Trigonal Pb3Si4C2Ge5 from first principles

This crystal was built from Sn3Si4C2Ge5 (R3m; itself made from SiGe by substitution) by replacing Sn by Pb.

VASP relaxed the cell in r2SCAN, with PBE PAW potentials (C, Si, Ge_d, Pb_d), a 520 eV cutoff, Gaussian smearing of 0.1 eV. A copy was also relaxed with PBEsol (VASP) and the machine-learned potential PET-OMAD-S.

Computing times, on virtual CPUs of a shared Intel Xeon server
Method | k-points | One run
r2SCAN (VASP) | 9×9×9 | 9.2 min on 16 CPUs
PBEsol (VASP) | 9×9×9 | 3.8 min on 16 CPUs
TASK (VASP) | 9×9×9 | 5.4 min on 16 CPUs
rSCAN (VASP) | 9×9×9 | 18 min on 6 CPUs
PET-OMAD-S | n/a | under 1 s on 1 CPU
One run is the wall time to compute the 14-atom cell from scratch, at fixed geometry with those k-points, plus any analysis of its bands, orbitals and charges, which differs between methods.

A machine-learned potential finds that this structure, once disturbed, distorts and gains at least 85 meV per atom. The formation energy's elemental references include diamond-cubic C. The density of states is a broadened average over interpolated bands, and can be 20% or more from the value at the Fermi level itself.

Trigonal, R3m (No. 160, hexagonal axes), with a = 3.924 Å, c = 69.083 Å
C 3a (0, 0, 0.3954), 3a (0, 0, 0.5348)
Si 3a (0, 0, 0.9996), 3a (0, 0, 0.1481), 3a (0, 0, 0.8610), 3a (0, 0, 0.5621)
Ge 3a (0, 0, 0.6777), 3a (0, 0, 0.1137), 3a (0, 0, 0.8263), 3a (0, 0, 0.2403), 3a (0, 0, 0.9652)
Pb 3a (0, 0, 0.7180), 3a (0, 0, 0.4283), 3a (0, 0, 0.2795)

Property | r2SCAN | PBEsol | PET-OMAD-S
Formation energy (eV/atom) | 0.552 | 0.568 | 0.556
Volume per atom (Å³) | 21.93 | 21.67 | 21.54
Bulk modulus (GPa) | n/a | n/a | 67
Density of states within 0.4 eV of E_F (states/eV per atom) | 0.18 | 0.23 | n/a

It has no band gap in r2SCAN.

At 0 K, PET-OMAD-S finds it unstable, with imaginary vibration in a supercell of 56 atoms (down to 120i cm⁻¹). In r2SCAN it is unstable against its elements.